Mo6Co4Ni2C (Fd-3m)

The starting structure is that of Mo6Ni6C (Fd-3m), with the Ni on one of its sites replaced by Co.

Method
VASP relaxed the atoms and the lattice in PBE, with PBE PAW potentials (C, Co, Ni_pv, Mo_pv), a 520 eV cutoff, Gaussian smearing of 0.1 eV and 4×4×4 k-points along the computed cell's own vectors. The spins are collinear and spin–orbit coupling is left out, so no moment has an orbital part. An atom's moment is the part within a sphere round it, so the atoms' moments needn't add up to the cell's. In a test, a search of spin orders like the one below ended with antiparallel spins for three in four known antiferromagnets, and with parallel ones for seven in eight ferromagnets.

Computing times, on virtual CPUs of a shared server
Method | k-points | Work | Runs | Total CPU time
PBE (VASP) | 4×4×4 | 1 cell of 26 atoms, relaxed | 4 | 9.2 h
A total includes any relaxation, mostly from another method's geometry, and further runs for band edges, spin states, other properties or references, whose cells and meshes can differ.

The PBE formation energy is against the pure elements, each relaxed by the same method, and has no fitted corrections. In a test on known compounds, such values lay typically 0.05 eV per atom from measured enthalpies, and over 0.18 in one case of ten. It doesn't show whether the crystal is stable against other compounds.

Structure
The crystal is cubic, Fd-3m (No. 227, origin choice 1), with a = 10.861 Å. These and the sites are of the conventional cell, and the computed one has 26 atoms.

Element | Site | Position | Spin moment in PBE (μB)
C | 8a | 0, 0, 0 | 0.00
Co | 32e | 0.0841, 0.0841, 0.4159 | 0.00
Ni | 16d | 0.1250, 0.1250, 0.6250 | 0.00
Mo | 48f | 0, 0, 0.1994 | 0.00

Results
Net spin moment of the 26-atom cell: PBE gives 0.00 μB
Formation energy: PBE gives −0.059 eV/atom
Volume: PBE gives 12.32 Å³ per atom

In PBE the state given has no atom with a moment of 0.1 μB or more, and no gap or one of under 0.1 eV. Its spins started with sizes of 2.5 μB on Co and 1.5 μB on Ni. The crystal was first relaxed from a start with parallel spins, and two other patterns of signs were then tried at that geometry. The first state is the one given. The nearest other had no atom with a moment of 0.1 μB or more, with a net moment of 0.00 μB for this cell, and lay within 1 meV per atom of Co or Ni of it, above or below. So small a difference leaves the true order open. The relaxation kept the symmetry of the atoms and their starting spins. Any distortions of under 0.02 Å were then averaged out.